Relaxed structures: W3MoO12

A uniaxial stress strained W3MoO12 along [100]. Positive strain is tensile. Indices refer to the conventional cell of the ordered crystal (Cm). On the tetragonal axes of the simpler crystal in which Mo and W aren't told apart, [100] is of the type <110>. The atoms and the rest of the lattice relaxed, so that the only stress is the imposed one.

W3MoO12 (Cm), -2.4% uniaxial strain along [100], relaxed in r2SCAN (VASP):
{"group": "Cm", "cell": {"a": 10.469, "b": 10.801, "c": 3.949, "beta": 90.02}, "sites": [["Mo", "2a", 0.2289, 0, 0.9246], ["O", "2a", 0.2419, 0, 0.4907], ["O", "2a", 0.2584, 0.5, 0.4901], ["O", "4b", 0.0005, 0.2572, 0.5121], ["O", "4b", 0.1226, 0.1272, 0.9931], ["O", "4b", 0.1295, 0.3775, 0.0038], ["O", "4b", 0.3721, 0.1209, 0.007], ["O", "4b", 0.3803, 0.3727, 0.9975], ["W", "2a", 0.2656, 0.5, 0.9357], ["W", "4b", 0.4975, 0.2328, 0.066]]}

W3MoO12 (Cm), -2.4% uniaxial strain along [100], relaxed in PBEsol (VASP):
{"group": "Cm", "cell": {"a": 10.47, "b": 10.818, "c": 3.916, "beta": 90.02}, "sites": [["Mo", "2a", 0.2299, 0, 0.9291], ["O", "2a", 0.2429, 0, 0.4892], ["O", "2a", 0.2577, 0.5, 0.4881], ["O", "4b", 0.0006, 0.2566, 0.514], ["O", "4b", 0.1228, 0.1271, 0.9945], ["O", "4b", 0.1295, 0.3773, 0.0029], ["O", "4b", 0.3721, 0.1209, 0.0064], ["O", "4b", 0.3803, 0.3728, 0.998], ["W", "2a", 0.2642, 0.5, 0.9409], ["W", "4b", 0.4973, 0.234, 0.0606]]}

W3MoO12 (Cm), -1.2% uniaxial strain along [100], relaxed in r2SCAN (VASP):
{"group": "Cm", "cell": {"a": 10.598, "b": 10.768, "c": 3.925, "beta": 90.03}, "sites": [["Mo", "2a", 0.2282, 0, 0.9286], ["O", "2a", 0.2427, 0, 0.4914], ["O", "2a", 0.2576, 0.5, 0.4903], ["O", "4b", 0.0005, 0.2566, 0.5117], ["O", "4b", 0.1225, 0.127, 0.9936], ["O", "4b", 0.1291, 0.3777, 0.0041], ["O", "4b", 0.3723, 0.121, 0.0069], ["O", "4b", 0.3799, 0.3727, 0.997], ["W", "2a", 0.267, 0.5, 0.9398], ["W", "4b", 0.4979, 0.2315, 0.0617]]}

W3MoO12 (Cm), -1.2% uniaxial strain along [100], relaxed in PBEsol (VASP):
{"group": "Cm", "cell": {"a": 10.598, "b": 10.771, "c": 3.899, "beta": 90.02}, "sites": [["Mo", "2a", 0.2294, 0, 0.9325], ["O", "2a", 0.2435, 0, 0.49], ["O", "2a", 0.257, 0.5, 0.489], ["O", "4b", 0.0006, 0.2561, 0.5131], ["O", "4b", 0.1228, 0.1269, 0.9947], ["O", "4b", 0.1291, 0.3775, 0.0033], ["O", "4b", 0.3723, 0.1209, 0.0062], ["O", "4b", 0.3799, 0.3728, 0.9977], ["W", "2a", 0.2654, 0.5, 0.9451], ["W", "4b", 0.4977, 0.2328, 0.0566]]}

W3MoO12 (Cm), +1.2% uniaxial strain along [100], relaxed in r2SCAN (VASP):
{"group": "Cm", "cell": {"a": 10.855, "b": 10.723, "c": 3.874, "beta": 90.02}, "sites": [["Mo", "2a", 0.2271, 0, 0.9376], ["O", "2a", 0.2455, 0, 0.4929], ["O", "2a", 0.2549, 0.5, 0.4923], ["O", "4b", 0.0006, 0.254, 0.5101], ["O", "4b", 0.1232, 0.1263, 0.9942], ["O", "4b", 0.1275, 0.3776, 0.0047], ["O", "4b", 0.3736, 0.1213, 0.0063], ["O", "4b", 0.3786, 0.3731, 0.997], ["W", "2a", 0.2687, 0.5, 0.9513], ["W", "4b", 0.4983, 0.2293, 0.0505]]}

W3MoO12 (Cm), +1.2% uniaxial strain along [100], relaxed in PBEsol (VASP):
{"group": "Cm", "cell": {"a": 10.856, "b": 10.712, "c": 3.853, "beta": 90.02}, "sites": [["Mo", "2a", 0.2283, 0, 0.9415], ["O", "2a", 0.2459, 0, 0.4919], ["O", "2a", 0.2545, 0.5, 0.4915], ["O", "4b", 0.0006, 0.2536, 0.5111], ["O", "4b", 0.1234, 0.1264, 0.9954], ["O", "4b", 0.1276, 0.3776, 0.004], ["O", "4b", 0.3734, 0.1212, 0.0056], ["O", "4b", 0.3786, 0.373, 0.9978], ["W", "2a", 0.2674, 0.5, 0.9568], ["W", "4b", 0.4982, 0.2305, 0.0453]]}

W3MoO12 (Cm), +2.4% uniaxial strain along [100], relaxed in r2SCAN (VASP):
{"group": "Cm", "cell": {"a": 10.984, "b": 10.814, "c": 3.802, "beta": 90.11}, "sites": [["Mo", "2a", 0.226, 0, 0.0557], ["O", "2a", 0.2502, 0, 0.5115], ["O", "2a", 0.2502, 0.5, 0.4969], ["O", "4b", 0.0005, 0.2491, 0.4972], ["O", "4b", 0.1242, 0.125, 0.01], ["O", "4b", 0.1258, 0.3771, 0.9985], ["O", "4b", 0.375, 0.1222, 0.0006], ["O", "4b", 0.3773, 0.3742, 0.9991], ["W", "2a", 0.2706, 0.5, 0.9757], ["W", "4b", 0.4987, 0.2277, 0.9747]]}

W3MoO12 (Cm), +2.4% uniaxial strain along [100], relaxed in PBEsol (VASP):
{"group": "Cm", "cell": {"a": 10.985, "b": 10.775, "c": 3.794, "beta": 90.04}, "sites": [["Mo", "2a", 0.2272, 0, 0.0515], ["O", "2a", 0.2498, 0, 0.5109], ["O", "2a", 0.2505, 0.5, 0.4964], ["O", "4b", 0.0006, 0.2493, 0.4961], ["O", "4b", 0.1243, 0.1254, 0.008], ["O", "4b", 0.1261, 0.3772, 0.9973], ["O", "4b", 0.3747, 0.1218, 0.0004], ["O", "4b", 0.3774, 0.3737, 0.9981], ["W", "2a", 0.2692, 0.5, 0.9829], ["W", "4b", 0.4986, 0.2289, 0.9792]]}

W3MoO12 (Cm), +2.4% uniaxial strain along [100], other dimensions held, relaxed in r2SCAN (VASP):
{"group": "Cm", "cell": {"a": 10.984, "b": 10.737, "c": 3.903, "beta": 90.03}, "sites": [["Mo", "2a", 0.2271, 0, 0.9382], ["O", "2a", 0.2457, 0, 0.4966], ["O", "2a", 0.2544, 0.5, 0.4956], ["O", "4b", 0.0006, 0.2536, 0.5068], ["O", "4b", 0.1239, 0.1258, 0.9938], ["O", "4b", 0.1266, 0.3774, 0.0051], ["O", "4b", 0.3746, 0.1217, 0.0063], ["O", "4b", 0.3777, 0.3735, 0.9966], ["W", "2a", 0.269, 0.5, 0.9512], ["W", "4b", 0.4985, 0.2289, 0.0507]]}

W3MoO12 (Cm), +2.4% uniaxial strain along [100], other dimensions held, relaxed in PBEsol (VASP):
{"group": "Cm", "cell": {"a": 10.985, "b": 10.737, "c": 3.877, "beta": 90.02}, "sites": [["Mo", "2a", 0.2282, 0, 0.9428], ["O", "2a", 0.2463, 0, 0.4956], ["O", "2a", 0.2539, 0.5, 0.4945], ["O", "4b", 0.0006, 0.2531, 0.508], ["O", "4b", 0.1241, 0.1259, 0.9951], ["O", "4b", 0.1267, 0.3773, 0.0042], ["O", "4b", 0.3745, 0.1217, 0.0054], ["O", "4b", 0.3777, 0.3734, 0.9976], ["W", "2a", 0.2678, 0.5, 0.9574], ["W", "4b", 0.4984, 0.23, 0.0447]]}
